Relaxed structures: In2Ga2AlP5

In In2Ga2AlP5, every P atom was replaced by As or Sb. Each began in the structure of In2Ga2AlP5, and the atoms and the lattice relaxed within its symmetry.

In2Ga2AlP5 (R3m), relaxed in r2SCAN (our DFT code):
{"group": "R3m", "cell": {"a": 3.985, "c": 48.981}, "sites": [["Al", "3a", 0, 0, 0.3985], ["Ga", "3a", 0, 0, 0.0015], ["Ga", "3a", 0, 0, 0.2], ["In", "3a", 0, 0, 0.6005], ["In", "3a", 0, 0, 0.7989], ["P", "3a", 0, 0, 0.1519], ["P", "3a", 0, 0, 0.3501], ["P", "3a", 0, 0, 0.5484], ["P", "3a", 0, 0, 0.7467], ["P", "3a", 0, 0, 0.9535]]}

In2Ga2AlP5 (R3m), relaxed in LDA (CP2K):
{"group": "R3m", "cell": {"a": 3.946, "c": 48.477}, "sites": [["Al", "3a", 0, 0, 0.3985], ["Ga", "3a", 0, 0, 0.0016], ["Ga", "3a", 0, 0, 0.2], ["In", "3a", 0, 0, 0.6005], ["In", "3a", 0, 0, 0.7988], ["P", "3a", 0, 0, 0.1519], ["P", "3a", 0, 0, 0.3501], ["P", "3a", 0, 0, 0.5484], ["P", "3a", 0, 0, 0.7467], ["P", "3a", 0, 0, 0.9535]]}

In2Ga2AlAs5 (R3m), relaxed in r2SCAN (our DFT code):
{"group": "R3m", "cell": {"a": 4.133, "c": 50.753}, "sites": [["Al", "3a", 0, 0, 0.6014], ["As", "3a", 0, 0, 0.0467], ["As", "3a", 0, 0, 0.2532], ["As", "3a", 0, 0, 0.4515], ["As", "3a", 0, 0, 0.6499], ["As", "3a", 0, 0, 0.8482], ["Ga", "3a", 0, 0, 0.8], ["Ga", "3a", 0, 0, 0.9985], ["In", "3a", 0, 0, 0.2011], ["In", "3a", 0, 0, 0.3995]]}

In2Ga2AlAs5 (R3m), relaxed in LDA (CP2K):
{"group": "R3m", "cell": {"a": 4.098, "c": 50.267}, "sites": [["Al", "3a", 0, 0, 0.3987], ["As", "3a", 0, 0, 0.1517], ["As", "3a", 0, 0, 0.3501], ["As", "3a", 0, 0, 0.5485], ["As", "3a", 0, 0, 0.7468], ["As", "3a", 0, 0, 0.9533], ["Ga", "3a", 0, 0, 0.0016], ["Ga", "3a", 0, 0, 0.2], ["In", "3a", 0, 0, 0.6005], ["In", "3a", 0, 0, 0.7989]]}

In2Ga2AlSb5 (R3m), relaxed in r2SCAN (our DFT code):
{"group": "R3m", "cell": {"a": 4.465, "c": 54.717}, "sites": [["Al", "3a", 0, 0, 0.3988], ["Ga", "3a", 0, 0, 0.0012], ["Ga", "3a", 0, 0, 0.2001], ["In", "3a", 0, 0, 0.6004], ["In", "3a", 0, 0, 0.7992], ["Sb", "3a", 0, 0, 0.1516], ["Sb", "3a", 0, 0, 0.3499], ["Sb", "3a", 0, 0, 0.5486], ["Sb", "3a", 0, 0, 0.7474], ["Sb", "3a", 0, 0, 0.9528]]}

In2Ga2AlSb5 (R3m), relaxed in LDA (CP2K):
{"group": "R3m", "cell": {"a": 4.409, "c": 53.957}, "sites": [["Al", "3a", 0, 0, 0.3988], ["Ga", "3a", 0, 0, 0.0013], ["Ga", "3a", 0, 0, 0.2002], ["In", "3a", 0, 0, 0.6004], ["In", "3a", 0, 0, 0.7992], ["Sb", "3a", 0, 0, 0.1516], ["Sb", "3a", 0, 0, 0.3498], ["Sb", "3a", 0, 0, 0.5486], ["Sb", "3a", 0, 0, 0.7474], ["Sb", "3a", 0, 0, 0.9528]]}

In2Ga2AlAs5 (R3m), held on the lattice of In2Ga2AlP5, relaxed in r2SCAN (our DFT code):
{"group": "R3m", "cell": {"a": 3.985, "c": 48.982}, "sites": [["Al", "3a", 0, 0, 0.3987], ["As", "3a", 0, 0, 0.152], ["As", "3a", 0, 0, 0.3501], ["As", "3a", 0, 0, 0.5483], ["As", "3a", 0, 0, 0.7465], ["As", "3a", 0, 0, 0.9537], ["Ga", "3a", 0, 0, 0.0018], ["Ga", "3a", 0, 0, 0.2002], ["In", "3a", 0, 0, 0.6002], ["In", "3a", 0, 0, 0.7985]]}

In2Ga2AlAs5 (R3m), held on the lattice of In2Ga2AlP5, relaxed in PBEsol (our DFT code):
{"group": "R3m", "cell": {"a": 3.973, "c": 48.792}, "sites": [["Al", "3a", 0, 0, 0.3988], ["As", "3a", 0, 0, 0.152], ["As", "3a", 0, 0, 0.35], ["As", "3a", 0, 0, 0.5483], ["As", "3a", 0, 0, 0.7465], ["As", "3a", 0, 0, 0.9536], ["Ga", "3a", 0, 0, 0.0019], ["Ga", "3a", 0, 0, 0.2003], ["In", "3a", 0, 0, 0.6002], ["In", "3a", 0, 0, 0.7985]]}

In2Ga2AlAs5 (R3m), held on the lattice of In2Ga2AlP5, relaxed in LDA (CP2K):
{"group": "R3m", "cell": {"a": 3.946, "c": 48.478}, "sites": [["Al", "3a", 0, 0, 0.3988], ["As", "3a", 0, 0, 0.1519], ["As", "3a", 0, 0, 0.3502], ["As", "3a", 0, 0, 0.5483], ["As", "3a", 0, 0, 0.7464], ["As", "3a", 0, 0, 0.9537], ["Ga", "3a", 0, 0, 0.002], ["Ga", "3a", 0, 0, 0.2002], ["In", "3a", 0, 0, 0.6002], ["In", "3a", 0, 0, 0.7984]]}
